Relaxed structures: Pd5AuCu2

In Pd5AuCu2, every Pd atom was replaced by Zn or Ag. Each began in the structure of Pd5AuCu2, and the atoms and the lattice relaxed within its symmetry.

Zn5AuCu2 (I4/mmm), relaxed in PBEsol (doubtful: two programs disagree under PBEsol):
{"group": "I4/mmm", "cell": {"a": 5.36, "c": 7.508}, "sites": [["Au", "2b", 0, 0, 0.5], ["Cu", "4c", 0, 0.5, 0], ["Zn", "2a", 0, 0, 0], ["Zn", "8f", 0.25, 0.25, 0.25]]}

Zn5AuCu2 (I4/mmm), relaxed in r2SCAN+SOC:
{"group": "I4/mmm", "cell": {"a": 5.385, "c": 7.528}, "sites": [["Au", "2b", 0, 0, 0.5], ["Cu", "4c", 0, 0.5, 0], ["Zn", "2a", 0, 0, 0], ["Zn", "8f", 0.25, 0.25, 0.25]]}

Ag5AuCu2 (I4/mmm), relaxed in PBEsol:
{"group": "I4/mmm", "cell": {"a": 5.567, "c": 7.974}, "sites": [["Ag", "2a", 0, 0, 0], ["Ag", "8f", 0.25, 0.25, 0.25], ["Au", "2b", 0, 0, 0.5], ["Cu", "4c", 0, 0.5, 0]]}

Ag5AuCu2 (I4/mmm), relaxed in r2SCAN+SOC:
{"group": "I4/mmm", "cell": {"a": 5.612, "c": 8.065}, "sites": [["Ag", "2a", 0, 0, 0], ["Ag", "8f", 0.25, 0.25, 0.25], ["Au", "2b", 0, 0, 0.5], ["Cu", "4c", 0, 0.5, 0]]}

Zn5AuCu2 (I4/mmm), held on the lattice of Pd5AuCu2, relaxed in r2SCAN:
{"group": "I4/mmm", "cell": {"a": 5.452, "c": 7.79}, "sites": [["Au", "2b", 0, 0, 0.5], ["Cu", "4c", 0, 0.5, 0], ["Zn", "2a", 0, 0, 0], ["Zn", "8f", 0.25, 0.25, 0.25]]}

Zn5AuCu2 (I4/mmm), held on the lattice of Pd5AuCu2, relaxed in PBEsol:
{"group": "I4/mmm", "cell": {"a": 5.414, "c": 7.714}, "sites": [["Au", "2b", 0, 0, 0.5], ["Cu", "4c", 0, 0.5, 0], ["Zn", "2a", 0, 0, 0], ["Zn", "8f", 0.25, 0.25, 0.25]]}

Zn5AuCu2 (I4/mmm), held on the lattice of Pd5AuCu2, relaxed in r2SCAN+SOC:
{"group": "I4/mmm", "cell": {"a": 5.452, "c": 7.776}, "sites": [["Au", "2b", 0, 0, 0.5], ["Cu", "4c", 0, 0.5, 0], ["Zn", "2a", 0, 0, 0], ["Zn", "8f", 0.25, 0.25, 0.25]]}
